Relaxed structures: SrCuRhSb2

Films of SrCuRhSb2 with (100) faces were cut to different thicknesses. Each has the bulk's composition, and bare surfaces. Indices refer to the conventional cell of the ordered crystal (P4/nmm). The in-plane lattice was held at the bulk's, and all atoms relaxed.

SrCuRhSb2 (P4/nmm), relaxed in PBEsol (VASP):
{"group": "P4/nmm", "origin": 2, "cell": {"a": 4.539, "c": 10.603}, "sites": [["Cu", "2a", 0.25, 0.75, 0], ["Rh", "2c", 0.25, 0.25, 0.3787], ["Sb", "2b", 0.25, 0.75, 0.5], ["Sb", "2c", 0.25, 0.25, 0.1328], ["Sr", "2c", 0.25, 0.25, 0.758]]}

SrCuRhSb2 (P4/nmm), relaxed in WC (SIESTA):
{"group": "P4/nmm", "origin": 2, "cell": {"a": 4.553, "c": 10.745}, "sites": [["Cu", "2a", 0.25, 0.75, 0], ["Rh", "2c", 0.25, 0.25, 0.3765], ["Sb", "2b", 0.25, 0.75, 0.5], ["Sb", "2c", 0.25, 0.25, 0.1324], ["Sr", "2c", 0.25, 0.25, 0.7577]]}

The (100) surface of SrCuRhSb2 (P4/nmm), 4.5 Å film, relaxed in r2SCAN (VASP):
10
Lattice="4.5836 0 0 0 10.6758 0 0 0 15.2694" pbc="T T F"
Sb 2.292 4.932 5.948
Sr 0 7.702 6.423
Sb 0 1.712 6.622
Cu 2.292 0.378 7.137
Rh 0 4.421 7.125
Rh 2.292 6.255 8.144
Cu 0 10.298 8.133
Sb 2.292 8.964 8.647
Sr 2.292 2.974 8.847
Sb 0 5.744 9.322

The (100) surface of SrCuRhSb2 (P4/nmm), 4.5 Å film, relaxed in PBEsol (VASP):
10
Lattice="4.539 0 0 0 10.6033 0 0 0 15.2694" pbc="T T F"
Sb 2.269 4.864 5.946
Sr 0 7.634 6.433
Sb 0 1.713 6.623
Rh 0 4.392 7.146
Cu 2.269 0.388 7.153
Rh 2.269 6.211 8.124
Cu 0 10.216 8.116
Sb 2.269 8.89 8.647
Sr 2.269 2.969 8.837
Sb 0 5.74 9.323

The (100) surface of SrCuRhSb2 (P4/nmm), 4.5 Å film, relaxed in WC (SIESTA):
10
Lattice="4.5532 0 0 0 10.7443 0 0 0 15.2694" pbc="T T F"
Sb 2.277 4.951 5.905
Sr 0 7.73 6.509
Sb 0 1.739 6.565
Cu 2.277 0.367 7.146
Rh 0 4.45 7.149
Rh 2.277 6.295 8.121
Cu 0 10.377 8.124
Sb 2.277 9.005 8.705
Sr 2.277 3.014 8.761
Sb 0 5.793 9.364

The (100) surface of SrCuRhSb2 (P4/nmm), 6.8 Å film, relaxed in r2SCAN (VASP):
15
Lattice="4.5836 0 0 0 10.6758 0 0 0 17.5388" pbc="T T F"
Sb 2.292 5.27 6.258
Sb 0 1.425 6.454
Rh 0 4.065 6.529
Sr 0 7.937 6.622
Cu 2.292 0.263 6.996
Cu 0 0.071 8.769
Sr 2.292 2.755 8.769
Sb 0 5.297 8.769
Rh 2.292 6.463 8.769
Sb 2.292 9.088 8.769
Cu 2.292 0.263 10.543
Sr 0 7.937 10.917
Rh 0 4.065 11.01
Sb 0 1.425 11.085
Sb 2.292 5.27 11.281

The (100) surface of SrCuRhSb2 (P4/nmm), 6.8 Å film, relaxed in PBEsol (VASP):
15
Lattice="4.539 0 0 0 10.6033 0 0 0 17.5388" pbc="T T F"
Sb 2.269 5.238 6.281
Sb 0 1.431 6.479
Rh 0 4.032 6.535
Sr 0 7.868 6.656
Cu 2.269 0.267 7.024
Cu 0 0.053 8.769
Sr 2.269 2.744 8.769
Sb 0 5.254 8.769
Rh 2.269 6.427 8.769
Sb 2.269 9.024 8.769
Cu 2.269 0.267 10.514
Sr 0 7.868 10.883
Rh 0 4.032 11.004
Sb 0 1.431 11.059
Sb 2.269 5.238 11.258

The (100) surface of SrCuRhSb2 (P4/nmm), 6.8 Å film, relaxed in WC (SIESTA):
15
Lattice="4.5532 0 0 0 10.7443 0 0 0 17.5388" pbc="T T F"
Sb 2.277 5.325 6.224
Sb 0 1.482 6.492
Rh 0 4.093 6.503
Sr 0 7.904 6.701
Cu 2.277 0.312 7.172
Cu 0 0.045 8.769
Sr 2.277 2.859 8.769
Sb 0 5.297 8.769
Rh 2.277 6.478 8.769
Sb 2.277 9.078 8.769
Cu 2.277 0.312 10.367
Sr 0 7.904 10.838
Sb 0 1.482 11.047
Rh 0 4.093 11.036
Sb 2.277 5.325 11.315

The (100) surface of SrCuRhSb2 (P4/nmm), 9.1 Å film, relaxed in r2SCAN (VASP):
20
Lattice="4.5836 0 0 0 10.6758 0 0 0 19.8082" pbc="T T F"
Sb 2.292 5.278 6.218
Sb 0 1.354 6.409
Rh 0 4.009 6.49
Sr 0 8.023 6.666
Cu 2.292 0.191 6.987
Cu 0 0.022 8.676
Sr 2.292 2.704 8.72
Sb 0 5.266 8.707
Rh 2.292 6.515 8.671
Sb 2.292 9.155 8.901
Sb 0 1.521 10.907
Rh 0 4.16 11.138
Sb 2.292 5.41 11.101
Sr 0 7.971 11.088
Cu 2.292 10.653 11.133
Cu 0 10.485 12.821
Sr 2.292 2.653 13.142
Rh 2.292 6.667 13.319
Sb 2.292 9.322 13.399
Sb 0 5.398 13.591

The (100) surface of SrCuRhSb2 (P4/nmm), 9.1 Å film, relaxed in PBEsol (VASP):
20
Lattice="4.539 0 0 0 10.6033 0 0 0 19.8082" pbc="T T F"
Sb 2.269 5.25 6.26
Sb 0 1.362 6.416
Rh 0 3.982 6.512
Sr 0 7.971 6.721
Cu 2.269 0.189 7.009
Cu 0 0.013 8.658
Sr 2.269 2.69 8.727
Sb 0 5.233 8.726
Rh 2.269 6.498 8.68
Sb 2.269 9.111 8.94
Sb 0 1.492 10.869
Rh 0 4.105 11.128
Sb 2.269 5.37 11.082
Sr 0 7.914 11.082
Cu 2.269 10.59 11.15
Cu 0 10.414 12.8
Sr 2.269 2.632 13.087
Rh 2.269 6.621 13.296
Sb 2.269 9.241 13.392
Sb 0 5.354 13.548

The (100) surface of SrCuRhSb2 (P4/nmm), 9.1 Å film, relaxed in WC (SIESTA):
20
Lattice="4.5532 0 0 0 10.7443 0 0 0 19.8082" pbc="T T F"
Sb 2.277 5.342 6.203
Sb 0 1.387 6.383
Rh 0 4.032 6.488
Sr 0 8.038 6.776
Cu 2.277 0.19 7.046
Cu 0 10.743 8.645
Sr 2.277 2.745 8.698
Sb 0 5.288 8.727
Rh 2.277 6.593 8.656
Sb 2.277 9.222 8.967
Sb 0 1.522 10.841
Sb 2.277 5.456 11.081
Sr 0 8 11.111
Cu 2.277 0.001 11.163
Rh 0 4.151 11.152
Cu 0 10.555 12.762
Sr 2.277 2.707 13.032
Rh 2.277 6.713 13.32
Sb 2.277 9.357 13.425
Sb 0 5.402 13.605
